Relaxed structures: Mg2SnZnO4

Hydrostatic pressure was applied to Mg2SnZnO4. The atoms and the lattice relaxed at each pressure.

Mg2SnZnO4 (I4mm), relaxed in PBEsol (Quantum ESPRESSO):
{"group": "I4mm", "cell": {"a": 3.079, "c": 19.66}, "sites": [["Mg", "2a", 0, 0, 0.0269], ["Mg", "2a", 0, 0, 0.4195], ["O", "2a", 0, 0, 0.3076], ["O", "2a", 0, 0, 0.5231], ["O", "2a", 0, 0, 0.717], ["O", "2a", 0, 0, 0.9186], ["Sn", "2a", 0, 0, 0.1868], ["Zn", "2a", 0, 0, 0.8173]]}

Mg2SnZnO4 (I4mm), at 2 GPa, relaxed in PBEsol (Quantum ESPRESSO):
{"group": "I4mm", "cell": {"a": 3.062, "c": 19.449}, "sites": [["Mg", "2a", 0, 0, 0.0555], ["Mg", "2a", 0, 0, 0.6635], ["O", "2a", 0, 0, 0.1599], ["O", "2a", 0, 0, 0.3512], ["O", "2a", 0, 0, 0.5546], ["O", "2a", 0, 0, 0.9425], ["Sn", "2a", 0, 0, 0.8204], ["Zn", "2a", 0, 0, 0.4524]]}

Mg2SnZnO4 (I4mm), at 4 GPa, relaxed in PBEsol (Quantum ESPRESSO):
{"group": "I4mm", "cell": {"a": 3.046, "c": 19.305}, "sites": [["Mg", "2a", 0, 0, 0.0289], ["Mg", "2a", 0, 0, 0.4205], ["O", "2a", 0, 0, 0.3068], ["O", "2a", 0, 0, 0.5254], ["O", "2a", 0, 0, 0.715], ["O", "2a", 0, 0, 0.9196], ["Sn", "2a", 0, 0, 0.1836], ["Zn", "2a", 0, 0, 0.8169]]}

Mg2SnZnO4 (I4mm), at 6 GPa, relaxed in PBEsol (Quantum ESPRESSO):
{"group": "I4mm", "cell": {"a": 3.032, "c": 19.16}, "sites": [["Mg", "2a", 0, 0, 0.0562], ["Mg", "2a", 0, 0, 0.665], ["O", "2a", 0, 0, 0.1618], ["O", "2a", 0, 0, 0.3497], ["O", "2a", 0, 0, 0.5554], ["O", "2a", 0, 0, 0.942], ["Sn", "2a", 0, 0, 0.8178], ["Zn", "2a", 0, 0, 0.4521]]}
